Relaxed structures: PdAl

In PdAl, one Pd atom in 16 was replaced by Ru or W. All runs used one cell of 32 atoms, in which the atoms and the lattice relaxed.

PdAl (P213), relaxed in OFR2 (VASP):
{"group": "P2_13", "cell": {"a": 4.848}, "sites": [["Al", "4a", 0.1555, 0.6555, 0.8445], ["Pd", "4a", 0.1478, 0.8522, 0.3522]]}

Ru substituting for Pd in PdAl (P213), 1 in 16, relaxed in r2SCAN (our DFT code):
{"group": "R3", "cell": {"a": 13.775, "c": 8.39}, "sites": [["Al", "3a", 0, 0, 0.5976], ["Al", "9b", 0.0002, 0.5006, 0.596], ["Al", "9b", 0.0212, 0.386, 0.1342], ["Al", "9b", 0.0212, 0.8874, 0.1293], ["Al", "9b", 0.0322, 0.8133, 0.4676], ["Al", "9b", 0.1889, 0.7171, 0.4702], ["Pd", "9b", 0.0486, 0.701, 0.7018], ["Pd", "9b", 0.0501, 0.2023, 0.7023], ["Pd", "9b", 0.1323, 0.0157, 0.3673], ["Pd", "9b", 0.1503, 0.4484, 0.7013], ["Pd", "9b", 0.1661, 0.8327, 0.2319], ["Ru", "3a", 0, 0, 0.8964]]}

Ru substituting for Pd in PdAl (P213), 1 in 16, relaxed in PBEsol (our DFT code):
{"group": "R3", "cell": {"a": 13.733, "c": 8.37}, "sites": [["Al", "3a", 0, 0, 0.5972], ["Al", "9b", 0.0001, 0.5005, 0.5958], ["Al", "9b", 0.0213, 0.8874, 0.1296], ["Al", "9b", 0.0213, 0.3861, 0.1343], ["Al", "9b", 0.0321, 0.8132, 0.4678], ["Al", "9b", 0.1889, 0.7173, 0.4701], ["Pd", "9b", 0.0485, 0.7011, 0.7019], ["Pd", "9b", 0.05, 0.2024, 0.7025], ["Pd", "9b", 0.1322, 0.0155, 0.3674], ["Pd", "9b", 0.1505, 0.4485, 0.7012], ["Pd", "9b", 0.1661, 0.8327, 0.2316], ["Ru", "3a", 0, 0, 0.8961]]}

Ru substituting for Pd in PdAl (P213), 1 in 16, relaxed in OFR2 (VASP):
{"group": "R3", "cell": {"a": 13.729, "c": 8.367}, "sites": [["Al", "3a", 0, 0, 0.5973], ["Al", "9b", 0.0002, 0.5005, 0.5961], ["Al", "9b", 0.0212, 0.386, 0.1343], ["Al", "9b", 0.0212, 0.8874, 0.1294], ["Al", "9b", 0.0321, 0.8133, 0.4677], ["Al", "9b", 0.1889, 0.7173, 0.4703], ["Pd", "9b", 0.0486, 0.701, 0.7018], ["Pd", "9b", 0.0501, 0.2023, 0.7023], ["Pd", "9b", 0.1323, 0.0158, 0.3671], ["Pd", "9b", 0.1502, 0.4483, 0.7012], ["Pd", "9b", 0.1661, 0.8327, 0.232], ["Ru", "3a", 0, 0, 0.8962]]}

Ru substituting for Pd in PdAl (P213), 1 in 16, relaxed in r2SCAN+SOC (our DFT code):
{"group": "R3", "cell": {"a": 13.773, "c": 8.39}, "sites": [["Al", "3a", 0, 0, 0.5976], ["Al", "9b", 0.0003, 0.5006, 0.596], ["Al", "9b", 0.0211, 0.8873, 0.1294], ["Al", "9b", 0.0211, 0.386, 0.1342], ["Al", "9b", 0.0322, 0.8133, 0.4676], ["Al", "9b", 0.1889, 0.7171, 0.4703], ["Pd", "9b", 0.0486, 0.701, 0.7018], ["Pd", "9b", 0.05, 0.2023, 0.7023], ["Pd", "9b", 0.1324, 0.0157, 0.3673], ["Pd", "9b", 0.1503, 0.4484, 0.7013], ["Pd", "9b", 0.1661, 0.8326, 0.2319], ["Ru", "3a", 0, 0, 0.8964]]}

Ru substituting for Pd in PdAl (P213), 1 in 16, relaxed in HISS (our DFT code):
{"group": "R3", "cell": {"a": 13.751, "c": 8.355}, "sites": [["Al", "3a", 0, 0, 0.5983], ["Al", "9b", 0.0001, 0.5006, 0.5954], ["Al", "9b", 0.0217, 0.3863, 0.1343], ["Al", "9b", 0.0221, 0.8879, 0.1287], ["Al", "9b", 0.0318, 0.8125, 0.4674], ["Al", "9b", 0.1902, 0.717, 0.4703], ["Pd", "9b", 0.048, 0.7014, 0.7021], ["Pd", "9b", 0.0499, 0.2028, 0.7031], ["Pd", "9b", 0.1318, 0.0147, 0.368], ["Pd", "9b", 0.1512, 0.4486, 0.7019], ["Pd", "9b", 0.1663, 0.8328, 0.2309], ["Ru", "3a", 0, 0, 0.8959]]}

Ru substituting for Pd in PdAl (P213), 1 in 16, relaxed in HSE06 (our DFT code):
{"group": "R3", "cell": {"a": 13.779, "c": 8.376}, "sites": [["Al", "3a", 0, 0, 0.5979], ["Al", "9b", 0.0001, 0.5006, 0.5954], ["Al", "9b", 0.0217, 0.3863, 0.1343], ["Al", "9b", 0.0219, 0.8878, 0.1289], ["Al", "9b", 0.0318, 0.8127, 0.4675], ["Al", "9b", 0.1899, 0.7171, 0.4703], ["Pd", "9b", 0.0481, 0.7014, 0.7021], ["Pd", "9b", 0.0498, 0.2027, 0.703], ["Pd", "9b", 0.1318, 0.0149, 0.3678], ["Pd", "9b", 0.1509, 0.4486, 0.7018], ["Pd", "9b", 0.1662, 0.8327, 0.231], ["Ru", "3a", 0, 0, 0.896]]}

W substituting for Pd in PdAl (P213), 1 in 16, relaxed in r2SCAN (our DFT code):
{"group": "R3", "cell": {"a": 13.797, "c": 8.454}, "sites": [["Al", "3a", 0, 0, 0.5923], ["Al", "9b", 0.0027, 0.5013, 0.5957], ["Al", "9b", 0.02, 0.3847, 0.1343], ["Al", "9b", 0.0223, 0.8864, 0.1384], ["Al", "9b", 0.0328, 0.8135, 0.4676], ["Al", "9b", 0.1863, 0.7203, 0.4632], ["Pd", "9b", 0.0002, 0.4999, 0.897], ["Pd", "9b", 0.0488, 0.7004, 0.7009], ["Pd", "9b", 0.0515, 0.2032, 0.7044], ["Pd", "9b", 0.1344, 0.0167, 0.3692], ["Pd", "9b", 0.1541, 0.4492, 0.6988], ["W", "3a", 0, 0, 0.899]]}

W substituting for Pd in PdAl (P213), 1 in 16, relaxed in PBEsol (our DFT code):
{"group": "R3", "cell": {"a": 13.755, "c": 8.432}, "sites": [["Al", "3a", 0, 0, 0.5919], ["Al", "9b", 0.0022, 0.5011, 0.5955], ["Al", "9b", 0.0203, 0.3848, 0.1346], ["Al", "9b", 0.0223, 0.8865, 0.1383], ["Al", "9b", 0.0326, 0.8133, 0.4678], ["Al", "9b", 0.1861, 0.7202, 0.4633], ["Pd", "9b", 0.0003, 0.5, 0.897], ["Pd", "9b", 0.0488, 0.7004, 0.7009], ["Pd", "9b", 0.0513, 0.2031, 0.7048], ["Pd", "9b", 0.1343, 0.0165, 0.3691], ["Pd", "9b", 0.1542, 0.4494, 0.6986], ["W", "3a", 0, 0, 0.8982]]}

W substituting for Pd in PdAl (P213), 1 in 16, relaxed in OFR2 (VASP):
{"group": "R3", "cell": {"a": 13.752, "c": 8.427}, "sites": [["Al", "3a", 0, 0, 0.5919], ["Al", "9b", 0.0022, 0.5011, 0.5959], ["Al", "9b", 0.0201, 0.3848, 0.1344], ["Al", "9b", 0.0224, 0.8864, 0.1381], ["Al", "9b", 0.0328, 0.8136, 0.4677], ["Al", "9b", 0.1862, 0.7202, 0.4636], ["Pd", "9b", 0.0001, 0.4999, 0.8972], ["Pd", "9b", 0.0488, 0.7003, 0.7009], ["Pd", "9b", 0.0516, 0.2031, 0.7046], ["Pd", "9b", 0.1344, 0.0168, 0.3689], ["Pd", "9b", 0.1539, 0.4492, 0.6987], ["W", "3a", 0, 0, 0.8984]]}

W substituting for Pd in PdAl (P213), 1 in 16, relaxed in r2SCAN+SOC (our DFT code):
{"group": "R3", "cell": {"a": 13.797, "c": 8.453}, "sites": [["Al", "3a", 0, 0, 0.5922], ["Al", "9b", 0.0026, 0.5012, 0.5956], ["Al", "9b", 0.02, 0.3847, 0.1343], ["Al", "9b", 0.0222, 0.8861, 0.1387], ["Al", "9b", 0.0327, 0.8135, 0.4676], ["Al", "9b", 0.1863, 0.7202, 0.4632], ["Pd", "9b", 0.0001, 0.4998, 0.897], ["Pd", "9b", 0.0487, 0.7004, 0.7008], ["Pd", "9b", 0.0514, 0.203, 0.7044], ["Pd", "9b", 0.1344, 0.0167, 0.3691], ["Pd", "9b", 0.1542, 0.4494, 0.6988], ["W", "3a", 0, 0, 0.8994]]}

W substituting for Pd in PdAl (P213), 1 in 16, relaxed in HISS (our DFT code):
{"group": "R3", "cell": {"a": 13.783, "c": 8.418}, "sites": [["Al", "3a", 0, 0, 0.5929], ["Al", "9b", 0.003, 0.5016, 0.5947], ["Al", "9b", 0.0204, 0.3849, 0.1346], ["Al", "9b", 0.0234, 0.8869, 0.1381], ["Al", "9b", 0.0323, 0.8128, 0.4675], ["Al", "9b", 0.1879, 0.7204, 0.4626], ["Pd", "9b", 0.0001, 0.5, 0.8959], ["Pd", "9b", 0.0482, 0.7008, 0.7009], ["Pd", "9b", 0.0514, 0.2042, 0.7051], ["Pd", "9b", 0.134, 0.0157, 0.3698], ["Pd", "9b", 0.1548, 0.4493, 0.6996], ["W", "3a", 0, 0, 0.9005]]}

W substituting for Pd in PdAl (P213), 1 in 16, relaxed in HSE06 (our DFT code):
{"group": "R3", "cell": {"a": 13.808, "c": 8.44}, "sites": [["Al", "3a", 0, 0, 0.5927], ["Al", "9b", 0.0027, 0.5014, 0.5949], ["Al", "9b", 0.0205, 0.385, 0.1346], ["Al", "9b", 0.0231, 0.8868, 0.1381], ["Al", "9b", 0.0324, 0.8129, 0.4675], ["Al", "9b", 0.1875, 0.7203, 0.4628], ["Pd", "9b", 0.0001, 0.5, 0.8961], ["Pd", "9b", 0.0483, 0.7008, 0.7009], ["Pd", "9b", 0.0514, 0.2041, 0.7052], ["Pd", "9b", 0.134, 0.0159, 0.3697], ["Pd", "9b", 0.1547, 0.4493, 0.6994], ["W", "3a", 0, 0, 0.8999]]}
